Relaxed structures: MgHg2Te3

A uniaxial stress strained MgHg2Te3 along [110]. Positive strain is tensile. Indices refer to the conventional cell of the ordered crystal (I-4m2). On the cubic axes of the simpler crystal in which Mg and Hg aren't told apart, [110] is of the type <100>. The atoms and the rest of the lattice relaxed, so that the only stress is the imposed one.

MgHg2Te3 (I-4m2), -0.8% uniaxial strain along [110], relaxed in PBEsol (VASP):
{"group": "F222", "cell": {"a": 6.466, "b": 6.54, "c": 19.375}, "sites": [["Hg", "8g", 0, 0, 0.334], ["Mg", "4a", 0, 0, 0], ["Te", "4c", 0.25, 0.25, 0.25], ["Te", "8h", 0.25, 0.25, 0.5813]]}

MgHg2Te3 (I-4m2), -0.8% uniaxial strain along [110], relaxed in r2SCAN (VASP):
{"group": "F222", "cell": {"a": 6.51, "b": 6.584, "c": 19.526}, "sites": [["Hg", "8g", 0, 0, 0.3344], ["Mg", "4a", 0, 0, 0], ["Te", "4c", 0.25, 0.25, 0.25], ["Te", "8h", 0.25, 0.25, 0.5802]]}

MgHg2Te3 (I-4m2), -1.6% uniaxial strain along [110], relaxed in PBEsol (VASP):
{"group": "F222", "cell": {"a": 6.414, "b": 6.562, "c": 19.44}, "sites": [["Hg", "8g", 0, 0, 0.334], ["Mg", "4a", 0, 0, 0], ["Te", "4c", 0.25, 0.25, 0.25], ["Te", "8h", 0.25, 0.25, 0.5813]]}

MgHg2Te3 (I-4m2), -1.6% uniaxial strain along [110], relaxed in r2SCAN (VASP):
{"group": "F222", "cell": {"a": 6.458, "b": 6.605, "c": 19.592}, "sites": [["Hg", "8g", 0, 0, 0.3344], ["Mg", "4a", 0, 0, 0], ["Te", "4c", 0.25, 0.25, 0.25], ["Te", "8h", 0.25, 0.25, 0.5802]]}

MgHg2Te3 (I-4m2), -2.4% uniaxial strain along [110], relaxed in PBEsol (VASP):
{"group": "F222", "cell": {"a": 6.362, "b": 6.584, "c": 19.505}, "sites": [["Hg", "8g", 0, 0, 0.334], ["Mg", "4a", 0, 0, 0], ["Te", "4c", 0.25, 0.25, 0.25], ["Te", "8h", 0.25, 0.25, 0.5813]]}

MgHg2Te3 (I-4m2), -2.4% uniaxial strain along [110], relaxed in r2SCAN (VASP):
{"group": "F222", "cell": {"a": 6.405, "b": 6.627, "c": 19.658}, "sites": [["Hg", "8g", 0, 0, 0.3344], ["Mg", "4a", 0, 0, 0], ["Te", "4c", 0.25, 0.25, 0.25], ["Te", "8h", 0.25, 0.25, 0.5803]]}

MgHg2Te3 (I-4m2), -2.4% uniaxial strain along [110], other dimensions held, relaxed in PBEsol (VASP):
{"group": "F222", "cell": {"a": 6.362, "b": 6.518, "c": 19.311}, "sites": [["Hg", "8g", 0, 0, 0.3341], ["Mg", "4a", 0, 0, 0], ["Te", "4c", 0.25, 0.25, 0.25], ["Te", "8h", 0.25, 0.25, 0.5811]]}

MgHg2Te3 (I-4m2), -2.4% uniaxial strain along [110], other dimensions held, relaxed in r2SCAN (VASP):
{"group": "F222", "cell": {"a": 6.405, "b": 6.563, "c": 19.461}, "sites": [["Hg", "8g", 0, 0, 0.3345], ["Mg", "4a", 0, 0, 0], ["Te", "4c", 0.25, 0.25, 0.25], ["Te", "8h", 0.25, 0.25, 0.5801]]}
